Relaxed structures: TiSiC2

In TiSiC2, one Si atom in 12 (site 4 of 4) was replaced by Al or Sb. All runs used one cell of 48 atoms, in which the atoms and the lattice relaxed.

Al substituting for Si (site 4 of 4) in TiSiC2 (P3m1), 1 in 12, spin-polarized, relaxed in r2SCAN (VASP):
{"group": "P31m", "cell": {"a": 5.529, "c": 21.382}, "sites": [["Al", "1a", 0, 0, 0.5018], ["C", "1a", 0, 0, 0.0919], ["C", "1a", 0, 0, 0.5949], ["C", "2b", "1/3", "2/3", 0.0919], ["C", "2b", "1/3", "2/3", 0.5914], ["C", "3c", 0, 0.3331, 0.2244], ["C", "3c", 0, 0.3333, 0.8426], ["C", "3c", 0, 0.351, 0.4721], ["C", "3c", 0, 0.6652, 0.709], ["C", "3c", 0, 0.6667, 0.9582], ["C", "3c", 0, 0.6692, 0.3568], ["Si", "2b", "1/3", "2/3", 0.5023], ["Si", "3c", 0, 0.3346, 0.384], ["Si", "3c", 0, 0.6666, 0.8693], ["Si", "3c", 0, 0.6678, 0.6206], ["Ti", "1a", 0, 0, 0.9958], ["Ti", "2b", "1/3", "2/3", 0.9958], ["Ti", "3c", 0, 0.3328, 0.7453], ["Ti", "3c", 0, 0.3333, 0.1281], ["Ti", "3c", 0, 0.667, 0.2594]]}

Al substituting for Si (site 4 of 4) in TiSiC2 (P3m1), 1 in 12, spin-polarized, relaxed in PBE (VASP):
{"group": "P31m", "cell": {"a": 5.546, "c": 21.459}, "sites": [["Al", "1a", 0, 0, 0.4986], ["C", "1a", 0, 0, 0.405], ["C", "1a", 0, 0, 0.9079], ["C", "2b", "1/3", "2/3", 0.4086], ["C", "2b", "1/3", "2/3", 0.9079], ["C", "3c", 0, 0.3308, 0.6435], ["C", "3c", 0, 0.3333, 0.0416], ["C", "3c", 0, 0.3349, 0.2909], ["C", "3c", 0, 0.6487, 0.528], ["C", "3c", 0, 0.6667, 0.1574], ["C", "3c", 0, 0.667, 0.7756], ["Si", "2b", "1/3", "2/3", 0.4979], ["Si", "3c", 0, 0.3325, 0.3795], ["Si", "3c", 0, 0.3334, 0.1307], ["Si", "3c", 0, 0.6655, 0.6163], ["Ti", "1a", 0, 0, 0.0038], ["Ti", "2b", "1/3", "2/3", 0.0038], ["Ti", "3c", 0, 0.333, 0.7407], ["Ti", "3c", 0, 0.6667, 0.8718], ["Ti", "3c", 0, 0.6672, 0.2545]]}

Sb substituting for Si (site 4 of 4) in TiSiC2 (P3m1), 1 in 12, relaxed in r2SCAN (VASP):
{"group": "P31m", "cell": {"a": 5.549, "c": 21.438}, "sites": [["C", "1a", 0, 0, 0.091], ["C", "1a", 0, 0, 0.5996], ["C", "2b", "1/3", "2/3", 0.091], ["C", "2b", "1/3", "2/3", 0.5919], ["C", "3c", 0, 0.3333, 0.8428], ["C", "3c", 0, 0.3335, 0.2238], ["C", "3c", 0, 0.3624, 0.471], ["C", "3c", 0, 0.6639, 0.7105], ["C", "3c", 0, 0.6667, 0.9581], ["C", "3c", 0, 0.6699, 0.3568], ["Sb", "1a", 0, 0, 0.5016], ["Si", "2b", "1/3", "2/3", 0.5027], ["Si", "3c", 0, 0.3379, 0.3797], ["Si", "3c", 0, 0.6616, 0.6242], ["Si", "3c", 0, 0.6666, 0.8708], ["Ti", "1a", 0, 0, 0.9959], ["Ti", "2b", "1/3", "2/3", 0.9959], ["Ti", "3c", 0, 0.3323, 0.7475], ["Ti", "3c", 0, 0.3334, 0.1267], ["Ti", "3c", 0, 0.6675, 0.2565]]}

Sb substituting for Si (site 4 of 4) in TiSiC2 (P3m1), 1 in 12, relaxed in PBE (VASP):
{"group": "P31m", "cell": {"a": 5.567, "c": 21.519}, "sites": [["C", "1a", 0, 0, 0.0912], ["C", "1a", 0, 0, 0.5998], ["C", "2b", "1/3", "2/3", 0.0912], ["C", "2b", "1/3", "2/3", 0.592], ["C", "3c", 0, 0.3301, 0.3562], ["C", "3c", 0, 0.3334, 0.9584], ["C", "3c", 0, 0.3361, 0.7108], ["C", "3c", 0, 0.6368, 0.4706], ["C", "3c", 0, 0.6665, 0.2237], ["C", "3c", 0, 0.6667, 0.8429], ["Sb", "1a", 0, 0, 0.5015], ["Si", "2b", "1/3", "2/3", 0.5026], ["Si", "3c", 0, 0.3334, 0.8708], ["Si", "3c", 0, 0.3386, 0.6243], ["Si", "3c", 0, 0.6622, 0.3792], ["Ti", "1a", 0, 0, 0.9963], ["Ti", "2b", "1/3", "2/3", 0.9963], ["Ti", "3c", 0, 0.3325, 0.2562], ["Ti", "3c", 0, 0.6666, 0.1268], ["Ti", "3c", 0, 0.6678, 0.7477]]}
